Relaxed structures: Li2SiTeO6

In Li2SiTeO6, every Li atom was replaced by Na or Ag. Each began in the structure of Li2SiTeO6, and the atoms and the lattice relaxed within its symmetry.

Li2SiTeO6 (R3), relaxed in vdW-DF3-opt1 (Quantum ESPRESSO):
{"group": "R3", "cell": {"a": 4.929, "c": 14.14}, "sites": [["Li", "3a", 0, 0, 0.7318], ["Li", "3a", 0, 0, 0.9987], ["O", "9b", 0.0467, 0.3454, 0.1275], ["O", "9b", 0.0489, 0.6832, 0.2757], ["Si", "3a", 0, 0, 0.5286], ["Te", "3a", 0, 0, 0.208]]}

Li2SiTeO6 (R3), relaxed in r2SCAN+rVV10 (our DFT code):
{"group": "R3", "cell": {"a": 4.881, "c": 14.087}, "sites": [["Li", "3a", 0, 0, 0.7308], ["Li", "3a", 0, 0, 0.9992], ["O", "9b", 0.0457, 0.3436, 0.1283], ["O", "9b", 0.0479, 0.6862, 0.2751], ["Si", "3a", 0, 0, 0.529], ["Te", "3a", 0, 0, 0.2076]]}

Na2SiTeO6 (R3), relaxed in vdW-DF3-opt1 (Quantum ESPRESSO):
{"group": "R3", "cell": {"a": 5.024, "c": 15.793}, "sites": [["Na", "3a", 0, 0, 0.0094], ["Na", "3a", 0, 0, 0.7265], ["O", "9b", 0.0623, 0.7008, 0.2682], ["O", "9b", 0.0628, 0.3476, 0.1336], ["Si", "3a", 0, 0, 0.5301], ["Te", "3a", 0, 0, 0.2056]]}

Na2SiTeO6 (R3), relaxed in r2SCAN+rVV10 (our DFT code):
{"group": "R3", "cell": {"a": 4.972, "c": 15.732}, "sites": [["Na", "3a", 0, 0, 0.0102], ["Na", "3a", 0, 0, 0.7251], ["O", "9b", 0.0607, 0.7028, 0.2677], ["O", "9b", 0.0608, 0.3456, 0.1344], ["Si", "3a", 0, 0, 0.5303], ["Te", "3a", 0, 0, 0.2052]]}

Ag2SiTeO6 (R3), relaxed in r2SCAN (our DFT code):
{"group": "R3", "cell": {"a": 4.98, "c": 17.16}, "sites": [["Ag", "3a", 0, 0, 0.0111], ["Ag", "3a", 0, 0, 0.7232], ["O", "9b", 0.0595, 0.3491, 0.1405], ["O", "9b", 0.0614, 0.705, 0.2619], ["Si", "3a", 0, 0, 0.5322], ["Te", "3a", 0, 0, 0.2032]]}

Ag2SiTeO6 (R3), relaxed in PBEsol (our DFT code):
{"group": "R3", "cell": {"a": 4.996, "c": 16.954}, "sites": [["Ag", "3a", 0, 0, 0.2762], ["Ag", "3a", 0, 0, 0.9896], ["O", "9b", 0.0169, 0.3927, 0.194], ["O", "9b", 0.0247, 0.6295, 0.0702], ["Si", "3a", 0, 0, 0.4678], ["Te", "3a", 0, 0, 0.7968]]}

Ag2SiTeO6 (R3), relaxed in vdW-DF3-opt1 (Quantum ESPRESSO):
{"group": "R3", "cell": {"a": 5.027, "c": 16.892}, "sites": [["Ag", "3a", 0, 0, 0.0103], ["Ag", "3a", 0, 0, 0.7242], ["O", "9b", 0.0603, 0.3518, 0.1387], ["O", "9b", 0.0626, 0.7023, 0.2637], ["Si", "3a", 0, 0, 0.5318], ["Te", "3a", 0, 0, 0.2036]]}

Ag2SiTeO6 (R3), relaxed in r2SCAN+rVV10 (our DFT code):
{"group": "R3", "cell": {"a": 4.967, "c": 17.03}, "sites": [["Ag", "3a", 0, 0, 0.2772], ["Ag", "3a", 0, 0, 0.9881], ["O", "9b", 0.0158, 0.3924, 0.1933], ["O", "9b", 0.0232, 0.6293, 0.071], ["Si", "3a", 0, 0, 0.468], ["Te", "3a", 0, 0, 0.7967]]}
